Relaxed structures: Pt3SnSeS7

One point defect at a time was put into Pt3SnSeS7: S vacancy (site 4 of 7); Pt vacancy (site 1 of 3); F interstitial. The perfect cell has 24 atoms. Its lattice was held, and the atoms relaxed.

Pt3SnSeS7 (Cm), relaxed in r2SCAN+rVV10:
{"group": "Cm", "cell": {"a": 22.607, "b": 3.592, "c": 6.219, "beta": 105.28}, "sites": [["Pt", "2a", 0.252, 0, 0.2533], ["Pt", "2a", 0.4979, 0.5, 0.9945], ["Pt", "2a", 0.4992, 0, 0.4959], ["S", "2a", 0.0533, 0.5, 0.2124], ["S", "2a", 0.0545, 0, 0.7174], ["S", "2a", 0.1928, 0.5, 0.0488], ["S", "2a", 0.3112, 0.5, 0.4598], ["S", "2a", 0.3179, 0, 0.0043], ["S", "2a", 0.4427, 0, 0.7733], ["S", "2a", 0.4438, 0.5, 0.2779], ["Se", "2a", 0.1812, 0, 0.5028], ["Sn", "2a", 0.2536, 0.5, 0.7596]]}

A neutral S vacancy (site 4 of 7) in Pt3SnSeS7 (Cm), 24-atom cell, relaxed in r2SCAN+D3(BJ):
23
Lattice="1.6093 3.5936 -5.9996 -1.6093 3.5936 5.9996 11.2535 -1.7968 -0.0696" pbc="T T T"
S 11.176 1.822 -4.395
Pt 12.004 3.594 -3.074
Se 8.014 1.801 -3.033
S 5.006 3.601 -2.772
S 1.686 3.594 -1.696
Pt 6.01 1.797 -1.535
Pt 6.024 5.39 -1.533
S 10.357 3.593 -1.361
S 10.384 0 -1.322
S 7.02 0.005 -0.316
S 7.029 3.588 -0.321
Pt 11.23 1.799 -0.068
Pt 11.23 5.388 -0.068
S 4.118 1.8 -0.026
S 4.133 5.387 -0.034
S 0.9 5.391 1.333
Sn 5.182 0.002 1.426
Sn 5.186 3.592 1.425
S 9.568 1.772 1.605
Pt 10.427 3.594 2.931
Se 6.416 1.792 2.961
S 3.401 3.586 3.229
S 0.076 3.593 4.304

A neutral S vacancy (site 4 of 7) in Pt3SnSeS7 (Cm), 24-atom cell, relaxed in rVV10 (doubtful: it relaxed to a cell whose proportions differ from the given one's by over 8%):
23
Lattice="1.6474 3.6727 -6.1402 -1.6471 3.6727 6.1403 11.0512 -1.8358 -0.1967" pbc="T T T"
S 11.003 1.864 -4.619
Pt 11.87 0.001 -3.264
Pt 11.829 3.674 -3.27
Se 7.958 1.84 -3.161
S 4.897 3.681 -2.894
S 1.717 3.68 -1.736
Pt 5.917 1.837 -1.632
Pt 5.93 5.509 -1.63
S 10.197 0.001 -1.468
S 10.116 3.672 -1.529
S 6.938 0.006 -0.388
S 6.949 3.667 -0.398
Pt 11.038 1.845 -0.196
Pt 11.038 5.502 -0.195
S 3.986 1.839 -0.09
S 4.005 5.507 -0.099
Sn 5.064 0.002 1.397
Sn 5.06 3.671 1.39
S 0.919 5.509 1.355
S 9.356 1.81 1.521
Se 6.322 1.832 2.974
S 3.254 3.665 3.249
S 0.07 3.666 4.405

A neutral S vacancy (site 4 of 7) in Pt3SnSeS7 (Cm), 24-atom cell, relaxed in r2SCAN+rVV10:
23
Lattice="1.6092 3.5923 -6.0067 -1.6091 3.5923 6.0068 11.3035 -1.7961 -0.056" pbc="T T T"
S 11.221 1.821 -4.387
Pt 12.05 3.592 -3.063
Se 8.044 1.8 -3.029
S 5.032 3.6 -2.768
S 1.685 3.592 -1.698
Pt 6.039 1.796 -1.53
Pt 6.052 5.388 -1.528
S 10.429 0 -1.311
S 10.403 3.592 -1.349
S 7.05 0.005 -0.308
S 7.059 3.587 -0.314
Pt 11.277 1.798 -0.055
Pt 11.276 5.386 -0.055
S 4.144 1.799 -0.021
S 4.158 5.385 -0.03
S 0.899 5.389 1.335
Sn 5.209 0.001 1.435
Sn 5.212 3.591 1.434
S 9.613 1.771 1.62
Pt 10.473 3.592 2.948
Se 6.445 1.792 2.973
S 3.426 3.584 3.24
S 0.076 3.593 4.309

A neutral Pt vacancy (site 1 of 3) in Pt3SnSeS7 (Cm), 24-atom cell, relaxed in r2SCAN+D3(BJ):
23
Lattice="1.6093 3.5936 -5.9996 -1.6093 3.5936 5.9996 11.2535 -1.7968 -0.0696" pbc="T T T"
S 11.186 1.623 -4.588
Se 7.992 1.882 -2.912
S 4.97 3.7 -2.636
S 1.559 3.828 -1.787
S 10.963 3.033 -1.473
Pt 5.978 1.878 -1.418
S 10.446 -0.186 -1.145
S 6.985 0.1 -0.184
S 6.995 3.664 -0.212
Pt 0.131 6.802 -0.157
S 4.095 1.884 0.08
S 4.083 5.469 0.126
S 0.511 1.833 0.597
S 1.028 5.423 1.534
Sn 5.146 0.079 1.551
S 9.356 1.917 1.642
Sn 5.178 3.674 1.555
Pt 10.45 0.01 2.503
Pt 10.427 3.585 2.931
Se 6.394 1.868 3.117
S 3.386 3.659 3.34
S 0.141 3.485 4.071
Pt 4.379 1.882 4.596

A neutral Pt vacancy (site 1 of 3) in Pt3SnSeS7 (Cm), 24-atom cell, relaxed in rVV10 (doubtful: it relaxed to a cell whose proportions differ from the given one's by over 8%):
23
Lattice="1.6474 3.6727 -6.1402 -1.6471 3.6727 6.1403 11.0512 -1.8358 -0.1967" pbc="T T T"
S 10.989 1.666 -4.796
Se 7.934 1.926 -3.054
S 4.858 3.783 -2.768
S 1.594 3.91 -1.824
S 10.764 3.113 -1.609
Pt 5.879 1.915 -1.53
S 10.237 -0.19 -1.278
S 6.897 0.105 -0.27
S 6.916 3.742 -0.311
Pt 0.139 6.963 -0.138
S 3.966 1.927 -0.001
S 3.946 5.581 0.062
S 0.525 1.88 0.647
Sn 5.019 0.073 1.5
Sn 5.073 3.753 1.511
S 9.121 1.951 1.567
S 1.045 5.535 1.565
Pt 10.228 0.014 2.461
Pt 10.208 3.663 2.879
Se 6.315 1.904 3.119
S 3.246 3.731 3.341
S 0.135 3.575 4.188
Pt 4.248 1.922 4.624

A neutral Pt vacancy (site 1 of 3) in Pt3SnSeS7 (Cm), 24-atom cell, relaxed in r2SCAN+rVV10:
23
Lattice="1.6092 3.5923 -6.0067 -1.6091 3.5923 6.0068 11.3035 -1.7961 -0.056" pbc="T T T"
S 11.232 1.623 -4.584
Se 8.02 1.881 -2.905
S 4.994 3.698 -2.629
S 1.562 3.826 -1.796
S 11.011 3.032 -1.466
Pt 6.005 1.877 -1.41
S 10.493 -0.187 -1.138
S 7.014 0.099 -0.174
S 7.023 3.662 -0.202
Pt 0.129 6.799 -0.161
S 4.119 1.883 0.088
S 4.107 5.467 0.133
S 0.511 1.833 0.594
S 1.029 5.425 1.535
Sn 5.172 0.078 1.563
Sn 5.203 3.672 1.566
S 9.4 1.917 1.658
Pt 10.499 0.011 2.516
Pt 10.475 3.585 2.946
Se 6.421 1.866 3.132
S 3.41 3.657 3.354
S 0.143 3.485 4.073
Pt 4.406 1.881 4.611

A neutral F interstitial in Pt3SnSeS7 (Cm), 24-atom cell, relaxed in r2SCAN+D3(BJ):
25
Lattice="1.6093 3.5936 -5.9996 -1.6093 3.5936 5.9996 11.2535 -1.7968 -0.0696" pbc="T T T"
Pt 1.604 3.625 -5.931
Sn 6.801 3.393 -4.662
S 11.155 1.837 -4.324
Pt 12.038 0.042 -3.012
Se 8.025 1.647 -3.009
Pt 0.802 5.423 -2.936
S 5.085 3.431 -2.793
S 1.712 3.622 -1.64
Pt 6.201 5.168 -1.604
Pt 6.046 1.677 -1.476
S 10.365 0.04 -1.3
S 10.386 3.598 -1.298
S 4.102 5.885 -0.884
S 7.117 -0.179 -0.312
S 7.233 3.467 -0.321
S 4.222 1.841 0.072
Pt 0.037 3.621 0.074
F 4.001 4.579 1.245
S 0.915 1.811 1.391
S 0.91 5.426 1.391
Sn 5.599 3.337 1.489
S 9.565 1.828 1.658
Se 6.627 1.488 2.934
S 3.182 3.408 3.524
S 0.041 3.653 4.364

A neutral F interstitial in Pt3SnSeS7 (Cm), 24-atom cell, relaxed in rVV10 (doubtful: it relaxed to a cell whose proportions differ from the given one's by over 8%):
25
Lattice="1.6474 3.6727 -6.1402 -1.6471 3.6727 6.1403 11.0512 -1.8358 -0.1967" pbc="T T T"
Pt 1.632 3.704 -6.076
Sn 6.72 3.477 -4.822
S 10.958 1.876 -4.559
Pt 11.843 0.045 -3.221
Se 7.973 1.687 -3.141
S 4.98 3.513 -2.883
S 1.73 3.702 -1.693
Pt 6.141 5.289 -1.686
Pt 5.967 1.708 -1.563
S 10.149 0.041 -1.46
S 10.178 3.673 -1.458
S 4.004 5.995 -0.945
S 7.063 -0.168 -0.373
S 7.169 3.55 -0.397
S 4.097 1.886 -0.002
Pt 0.037 3.699 0.069
F 3.846 4.668 1.214
S 0.918 1.848 1.413
Sn 5.501 3.416 1.447
S 0.911 5.545 1.418
S 9.333 1.869 1.559
Se 6.542 1.537 2.943
Pt -0.836 1.869 3.123
S 3.056 3.454 3.573
S -0.003 3.739 4.454

A neutral F interstitial in Pt3SnSeS7 (Cm), 24-atom cell, relaxed in r2SCAN+rVV10:
25
Lattice="1.6092 3.5923 -6.0067 -1.6091 3.5923 6.0068 11.3035 -1.7961 -0.056" pbc="T T T"
Pt 1.603 3.623 -5.939
Sn 6.824 3.387 -4.661
S 11.203 1.836 -4.316
Pt 12.088 0.041 -3.001
Se 8.055 1.646 -3.001
Pt 0.801 5.421 -2.938
S 5.107 3.429 -2.79
S 1.712 3.62 -1.64
Pt 6.225 5.166 -1.601
Pt 6.071 1.677 -1.47
S 10.412 0.039 -1.289
S 10.433 3.597 -1.286
S 4.124 5.883 -0.884
S 7.143 -0.18 -0.305
S 7.26 3.464 -0.316
S 4.245 1.843 0.079
Pt 0.035 3.619 0.074
F 4.033 4.587 1.253
S 0.916 1.81 1.393
S 0.912 5.424 1.393
Sn 5.627 3.335 1.499
S 9.613 1.827 1.673
Se 6.655 1.485 2.946
S 3.205 3.411 3.531
S 0.044 3.651 4.371
